Relaxed structures: In2Te5

In In2Te5, one In atom in 8 (site 2 of 2) was replaced by C, Si or Mn. All runs used one cell of 28 atoms, in which the atoms and the lattice relaxed.

In2Te5 (P1), relaxed in r2SCAN+D3(BJ):
28
Lattice="-2.1715 8.3269 0.0148 8.6889 0.0008 -0.0589 -4.1193 -0.0006 -13.6208" pbc="T T T"
Te -1.836 3.231 -12.471
Te 2.509 3.231 -12.501
In -4.099 6.412 -11.373
In 0.246 6.413 -11.402
Te -1.934 8.155 -10.814
Te 2.411 8.155 -10.843
Te 4.463 3.846 -10.462
Te 0.119 3.846 -10.433
Te 2.147 5.679 -7.755
Te -2.198 5.679 -7.726
Te 2.273 1.696 -7.471
Te -2.072 1.696 -7.441
In -2.059 8.283 -6.87
In 2.285 8.283 -6.9
Te 0.224 5.096 -5.661
Te 4.568 5.096 -5.691
In 2.305 1.914 -4.592
In 6.649 1.915 -4.621
Te 0.126 0.171 -4.003
Te 4.47 0.172 -4.032
Te -2.166 4.481 -3.593
Te 2.179 4.482 -3.622
Te -0.138 2.649 -0.915
Te 4.206 2.649 -0.945
Te 4.334 6.631 -0.661
Te -0.01 6.631 -0.631
In 0 0.044 -0.06
In 4.345 0.045 -0.09

In2Te5 (P1), relaxed in rVV10:
28
Lattice="-2.2079 8.385 -0.0027 8.8439 0.0033 0.0119 -4.3037 -0.002 -13.6133" pbc="T T T"
Te -2.05 3.256 -12.418
Te 2.372 3.257 -12.412
In -4.294 6.471 -11.341
In 0.128 6.472 -11.336
Te -2.09 8.258 -10.786
Te 2.332 8.26 -10.78
Te 0.062 3.847 -10.331
Te 4.484 3.849 -10.325
Te -2.203 5.657 -7.741
Te 2.219 5.659 -7.735
Te -2.151 1.749 -7.482
Te 2.271 1.751 -7.476
In -2.144 8.343 -6.94
In 2.278 8.344 -6.934
Te 0.105 5.128 -5.613
Te 4.527 5.13 -5.607
In 2.277 1.913 -4.529
In 6.699 1.915 -4.523
Te 0.061 0.126 -3.979
Te 4.483 0.128 -3.973
Te -2.207 4.537 -3.532
Te 2.215 4.539 -3.526
Te -0.052 2.729 -0.933
Te 4.37 2.731 -0.927
Te 0.008 6.635 -0.676
Te 4.43 6.637 -0.67
In 0.007 0.042 -0.134
In 4.429 0.044 -0.128

In2Te5 (P1), relaxed in HSE06+D3(BJ):
28
Lattice="-2.1423 8.0358 0.0125 8.5661 -0.0008 -0.0541 -4.0654 0.002 -13.1394" pbc="T T T"
Te -1.819 3.108 -12.013
Te 2.464 3.108 -12.04
In 0.261 6.185 -10.955
In -4.022 6.185 -10.928
Te -1.892 7.932 -10.409
Te 2.391 7.932 -10.436
Te 0.073 3.651 -9.97
Te 4.356 3.651 -9.997
Te -2.211 5.4 -7.52
Te 2.072 5.4 -7.548
Te -2.028 1.695 -7.221
Te 2.255 1.695 -7.248
In -2.014 7.987 -6.697
In 2.269 7.987 -6.724
Te 4.514 4.93 -5.471
Te 0.23 4.93 -5.444
In 2.292 1.853 -4.385
In 6.575 1.853 -4.413
Te 4.422 0.106 -3.866
Te 0.139 0.106 -3.839
Te -2.181 4.387 -3.374
Te 2.102 4.387 -3.401
Te 4.11 2.636 -0.977
Te -0.173 2.636 -0.95
Te 0.005 6.341 -0.651
Te 4.288 6.34 -0.678
In 4.304 0.048 -0.153
In 0.021 0.049 -0.126

C substituting for In (site 2 of 2) in In2Te5 (P1), 1 in 8, spin-polarized, relaxed in r2SCAN+D3(BJ):
28
Lattice="-2.1524 8.2499 -0.0656 8.6628 0.014 0.1509 -4.4284 0.0387 -13.6808" pbc="T T T"
Te -2.442 3.407 -12.486
Te 1.938 3.268 -12.42
C -4.408 6.592 -11.706
In -0.096 6.42 -11.341
Te -2.585 7.817 -10.932
Te -4.379 4.584 -10.778
Te 2.419 7.787 -10.826
Te -0.019 3.827 -10.385
Te -2.042 5.603 -7.77
Te 2.255 5.588 -7.664
Te -2.221 1.699 -7.457
Te 2.145 1.682 -7.445
In -2.21 8.215 -6.946
In 2.13 8.194 -6.835
Te -0.161 5.063 -5.647
Te 4.18 5.069 -5.529
In 2.07 1.94 -4.553
In 6.395 1.929 -4.423
Te -0.079 0.181 -4
Te 4.221 0.184 -3.895
Te -2.14 4.48 -3.597
Te 2.22 4.474 -3.507
Te 0.172 2.624 -0.948
Te 4.486 2.555 -0.819
Te 4.423 6.539 -0.569
Te 0.019 6.437 -0.303
In 2.218 8.21 -0.068
In 0.015 0.047 -0.033

C substituting for In (site 2 of 2) in In2Te5 (P1), 1 in 8, spin-polarized, relaxed in rVV10:
28
Lattice="-2.1936 8.2966 -0.0427 8.8167 0.0107 0.0625 -4.3693 0.0394 -13.5814" pbc="T T T"
Te -2.192 3.383 -12.39
Te 2.26 3.32 -12.32
C -4.4 6.607 -11.605
In 0.028 6.468 -11.246
Te -2.574 7.85 -10.846
Te 2.612 7.877 -10.814
Te -4.383 4.589 -10.625
Te 0.039 3.796 -10.271
Te -2.123 5.57 -7.718
Te 2.238 5.557 -7.682
Te 2.261 1.725 -7.521
Te -2.188 1.765 -7.458
In -2.17 8.272 -6.969
In 2.259 8.243 -6.895
Te 0.021 5.11 -5.605
Te 4.441 5.105 -5.495
In 2.222 1.97 -4.551
In 6.629 1.95 -4.445
Te 0.038 0.163 -3.975
Te 4.403 0.17 -3.91
Te -2.194 4.554 -3.473
Te 2.252 4.555 -3.45
Te 0.049 2.697 -0.956
Te 4.422 2.612 -0.851
Te 4.445 6.512 -0.662
Te -0.027 6.405 -0.342
In 2.213 8.231 -0.153
In -0.022 0.024 -0.142

Si substituting for In (site 2 of 2) in In2Te5 (P1), 1 in 8, relaxed in r2SCAN+D3(BJ):
28
Lattice="-2.1848 8.1978 0.0005 8.7718 0.0082 0.0979 -4.3993 -0.0435 -13.6545" pbc="T T T"
Te -2.255 3.241 -12.476
Te 2.099 3.176 -12.414
Si -4.42 6.43 -11.557
In -0.029 6.242 -11.348
Te -2.381 7.828 -10.817
Te 2.308 7.842 -10.75
Te -4.382 4.112 -10.566
Te 0.013 3.667 -10.382
Te -2.085 5.482 -7.702
Te 2.243 5.475 -7.639
Te -2.192 1.593 -7.449
Te 2.218 1.588 -7.438
In -2.181 8.084 -6.835
In 2.205 8.07 -6.761
Te -0.037 4.985 -5.627
Te 4.354 4.979 -5.525
In 2.171 1.898 -4.558
In 6.556 1.886 -4.477
Te -0.01 0.176 -3.961
Te 4.352 0.18 -3.89
Te -2.181 4.443 -3.59
Te 2.255 4.446 -3.531
Te 0.088 2.698 -0.914
Te 4.433 2.64 -0.813
Te 4.431 6.544 -0.586
Te -0.013 6.495 -0.496
In -0.038 0.1 -0.067
In 4.416 0.016 -0.041

Si substituting for In (site 2 of 2) in In2Te5 (P1), 1 in 8, relaxed in rVV10:
28
Lattice="-2.2292 8.2633 0.0141 8.9478 0.0078 0.0662 -4.439 -0.0533 -13.5751" pbc="T T T"
Te -2.208 3.239 -12.356
Te 2.244 3.176 -12.321
Si -4.458 6.458 -11.446
In 0.032 6.286 -11.251
Te -2.391 7.91 -10.744
Te 2.428 7.94 -10.701
Te -4.442 4.102 -10.404
Te 0.032 3.652 -10.239
Te -2.156 5.48 -7.677
Te 2.274 5.476 -7.642
Te 2.28 1.659 -7.474
Te -2.226 1.679 -7.445
In -2.211 8.174 -6.884
In 2.272 8.156 -6.822
Te 0.013 5.034 -5.559
Te 4.497 5.036 -5.491
In 2.243 1.91 -4.516
In 6.715 1.891 -4.432
Te 0.022 0.136 -3.94
Te 4.461 0.139 -3.882
Te -2.227 4.507 -3.481
Te 2.284 4.511 -3.448
Te 0.045 2.768 -0.924
Te 4.494 2.717 -0.845
Te 4.511 6.525 -0.645
Te -0.009 6.472 -0.513
In -0.034 0.07 -0.173
In 2.276 8.266 -0.136

Si substituting for In (site 2 of 2) in In2Te5 (P1), 1 in 8, relaxed in HSE06+D3(BJ):
28
Lattice="-2.1507 7.9223 -0.02 8.6508 0.0119 0.1612 -4.4425 -0.0378 -13.1688" pbc="T T T"
Te -2.413 3.133 -11.996
Te 1.896 3.01 -11.915
Si -4.466 6.202 -11.107
In -0.17 6.019 -10.886
Te -2.466 7.632 -10.382
Te 2.148 7.611 -10.269
Te -4.342 3.903 -10.071
Te 0.007 3.484 -9.867
Te -1.985 5.264 -7.514
Te 2.313 5.247 -7.423
Te -2.236 1.63 -7.229
Te 2.136 1.606 -7.214
In -2.228 7.847 -6.686
In 2.108 7.816 -6.563
Te -0.166 4.832 -5.381
Te 4.17 4.852 -5.295
In 2.044 1.858 -4.348
In 6.363 1.842 -4.205
Te -0.095 0.127 -3.8
Te 4.196 0.127 -3.686
Te -2.084 4.358 -3.356
Te 2.266 4.351 -3.268
Te 0.22 2.648 -0.951
Te 4.493 2.628 -0.847
Te 4.374 6.254 -0.593
Te -0.008 6.205 -0.52
In 4.343 0.019 -0.075
In -0.044 0.074 -0.101

Mn substituting for In (site 2 of 2) in In2Te5 (P1), 1 in 8, spin-polarized, relaxed in r2SCAN+D3(BJ):
28
Lattice="-2.0948 8.2244 -0.0985 8.6646 0.0769 0.1243 -4.387 0.0718 -13.7195" pbc="T T T"
Te 1.916 3.338 -12.449
Te -2.604 3.619 -12.403
Mn -4.143 6.109 -11.936
In 0.08 6.514 -11.456
Te 2.503 7.88 -10.914
Te -2.262 7.981 -10.946
Te -0.024 3.949 -10.425
Te 4.194 4.08 -10.223
Te -2.022 5.608 -7.793
Te 2.283 5.607 -7.72
Te -2.183 1.72 -7.527
Te 2.16 1.727 -7.477
In -2.118 8.23 -7.001
In 2.243 8.246 -6.951
Te -0.115 5.074 -5.669
Te 4.244 5.109 -5.6
In 2.122 1.963 -4.591
In 6.43 2.02 -4.518
Te -0.046 0.238 -4.016
Te 4.301 0.244 -3.973
Te -2.105 4.494 -3.633
Te 2.263 4.51 -3.576
Te 0.092 2.675 -0.889
Te 0.147 6.62 -0.905
Te 4.428 2.71 -0.804
Te 4.477 6.668 -0.626
In 0.1 0.051 -0.011
In 4.333 0.099 0.058

Mn substituting for In (site 2 of 2) in In2Te5 (P1), 1 in 8, spin-polarized, relaxed in rVV10:
28
Lattice="-2.1098 8.2722 -0.0802 8.8204 0.1011 0.0882 -4.4089 0.0446 -13.6814" pbc="T T T"
Te 2.04 3.341 -12.438
Te -2.551 3.64 -12.321
Mn -4.09 6.103 -11.876
In 0.196 6.553 -11.402
Te 2.724 7.899 -10.901
Te -2.23 8.018 -10.901
Te 0.021 3.935 -10.344
Te 4.303 4.147 -10.167
Te -2.064 5.581 -7.785
Te 2.312 5.594 -7.728
Te -2.222 1.773 -7.548
Te 2.201 1.784 -7.528
In -2.126 8.283 -7.046
In 2.317 8.311 -7.012
Te -0.068 5.104 -5.612
Te 4.378 5.156 -5.569
In 2.183 1.966 -4.568
In 6.568 2.03 -4.502
Te -0.016 0.19 -4.002
Te 4.403 0.206 -3.976
Te -2.136 4.531 -3.535
Te 2.314 4.558 -3.495
Te 0.065 2.745 -0.923
Te 4.474 2.806 -0.858
Te 0.183 6.596 -0.899
Te 4.585 6.697 -0.675
In 0.117 0.056 -0.082
In 4.411 0.123 -0.022

Mn substituting for In (site 2 of 2) in In2Te5 (P1), 1 in 8, spin-polarized, relaxed in HSE06+D3(BJ):
28
Lattice="-2.0968 7.9689 -0.0972 8.509 0.033 0.1397 -4.3404 0.0866 -13.2037" pbc="T T T"
Te -2.463 3.472 -11.999
Te 1.93 3.256 -11.934
Mn -4.244 5.961 -11.415
In -0.044 6.34 -10.944
Te -2.346 7.819 -10.463
Te 2.283 7.78 -10.409
Te -0.019 3.766 -9.961
Te 4.166 3.767 -9.763
Te -1.988 5.353 -7.567
Te 2.246 5.303 -7.495
Te -2.157 1.722 -7.298
Te 2.106 1.684 -7.238
In 2.149 7.937 -6.769
In -2.155 7.952 -6.792
Te -0.143 4.9 -5.443
Te 4.135 4.909 -5.356
In 2.056 1.859 -4.372
In 6.277 1.913 -4.299
Te 4.194 0.125 -3.799
Te -0.093 0.153 -3.828
Te -2.086 4.391 -3.395
Te 2.211 4.378 -3.344
Te 0.151 2.675 -0.95
Te 0.058 6.395 -0.928
Te 4.372 2.698 -0.819
Te 4.315 6.405 -0.616
In 0.057 0.09 -0.037
In 4.213 0.102 0.031
